Relaxed structures: SrAg4Sn

In SrAg4Sn, every Sr atom was replaced by Mg, Ba or Eu. Each began in the structure of SrAg4Sn, and the atoms and the lattice relaxed within its symmetry.

MgAg4Sn (F-43m), unstable to distortion according to a learned potential, relaxed in PBEsol (VASP):
{"group": "F-43m", "cell": {"a": 7.696}, "sites": [["Ag", "16e", 0.1253, 0.1253, 0.6253], ["Mg", "4a", 0, 0, 0], ["Sn", "4c", 0.25, 0.25, 0.25]]}

BaAg4Sn (F-43m), relaxed in r2SCAN (VASP):
{"group": "F-43m", "cell": {"a": 8.162}, "sites": [["Ag", "16e", 0.1246, 0.1246, 0.6246], ["Ba", "4a", 0, 0, 0], ["Sn", "4c", 0.25, 0.25, 0.25]]}

EuAg4Sn (F-43m), spin-polarized, relaxed in r2SCAN (VASP):
{"group": "F-43m", "cell": {"a": 7.962}, "sites": [["Ag", "16e", 0.1251, 0.1251, 0.6251], ["Eu", "4a", 0, 0, 0], ["Sn", "4c", 0.25, 0.25, 0.25]]}
